Crystal record: Ni2CrO5 (Cmcm)

The starting structure is that of FeTi2O5 (Cmcm), with Fe replaced by Cr, and Ti replaced by Ni.

VASP relaxed the atoms and the lattice in PBE+U, with PBE PAW potentials (O, Cr_pv, Ni_pv), a 520 eV cutoff, Gaussian smearing of 0.05 eV, U = 3.7 eV on Cr d, U = 6.2 eV on Ni d and 7×7×3 k-points along the computed cell's own vectors. r2SCAN was run once at that geometry, with no U, from the same starting spins. Its potential for Cr has the 3p shell in the core. The spins are collinear and spin–orbit coupling is left out, so no moment has an orbital part. An atom's moment is the part within a sphere round it, so the atoms' moments needn't add up to the cell's. In a test, such moments on V to Ni lay typically 0.2 to 0.4 μB from measured ordered moments. In a test, a search of spin orders like the one below ended with antiparallel spins for three in four known antiferromagnets, and with parallel ones for seven in eight ferromagnets.

Computing times, on virtual CPUs of a shared Intel Xeon server
Method | k-points | Work | Runs | Total CPU time
PBE+U (VASP) | 7×7×3 | 1 cell of 16 atoms, relaxed | 12 | 12 h
r2SCAN (VASP) | 7×7×3 | 1 cell of 16 atoms, fixed geometry | 1 | 56 min
A total includes any relaxation, mostly from another method's geometry, and further runs for band edges, spin states, other properties or references, whose cells and meshes can differ.

In a metal, r2SCAN tends to overstate moments. The PBE+U formation energy is against the pure elements, each relaxed by the same method but with no U on Cr or Ni. It includes the fitted corrections of Wang et al. (2021) that the Materials Project uses: −0.687 eV for each O, −1.999 eV for each Cr and −2.541 eV for each Ni. In a test on known compounds, such values lay typically 0.05 eV per atom from measured enthalpies, and over 0.18 in one case of ten. It doesn't show whether the crystal is stable against other compounds.

Property | Method and value
Net spin moment of the 16-atom cell | PBE+U gives 8.00 μB, r2SCAN gives 8.00 μB
Formation energy | PBE+U gives −1.289 eV/atom
Volume | PBE+U gives 10.89 Å³ per atom

In PBE+U the state given has parallel spins, and no gap or one of under 0.1 eV. Its spins started with sizes of 4 μB on Cr and 3 μB on Ni. The crystal was first relaxed from a start with parallel spins, and two other patterns of signs were then tried at that geometry. The first state is the one given. The nearest other had antiparallel spins that don't cancel, with a net moment of 0.72 μB for this cell, and lay 62 meV per atom of Cr or Ni above it. An order that wasn't tried may lie lower. The relaxation kept the symmetry of the atoms and their starting spins. Any distortions of under 0.02 Å were then averaged out.

The crystal is orthorhombic (Cmcm). Its 16-atom cell in JSON:
{"lattice_angstrom": [[1.8935, -4.8083, 0.0], [1.8935, 4.8083, 0.0], [0.0, 0.0, 9.573]], "species": ["O", "O", "O", "O", "O", "O", "O", "O", "O", "O", "Cr", "Cr", "Ni", "Ni", "Ni", "Ni"], "fractional": [[0.3134, 0.6866, 0.9248], [0.6866, 0.3134, 0.0752], [0.6866, 0.3134, 0.4248], [0.3134, 0.6866, 0.5752], [0.0544, 0.9456, 0.8809], [0.9456, 0.0544, 0.1191], [0.7548, 0.2452, 0.75], [0.2452, 0.7548, 0.25], [0.9456, 0.0544, 0.3809], [0.0544, 0.9456, 0.6191], [0.8101, 0.1899, 0.25], [0.1899, 0.8101, 0.75], [0.1436, 0.8564, 0.4367], [0.8564, 0.1436, 0.5633], [0.8564, 0.1436, 0.9367], [0.1436, 0.8564, 0.0633]]}

Spin moments in μB, in the same order of atoms:
PBE+U: −0.22 −0.22 −0.22 −0.22 −0.25 −0.25 −0.14 −0.14 −0.25 −0.25 2.21 2.21 1.48 1.48 1.48 1.48
r2SCAN: −0.04 −0.04 −0.04 −0.04 −0.12 −0.12 −0.06 −0.06 −0.12 −0.12 2.18 2.18 1.09 1.09 1.09 1.09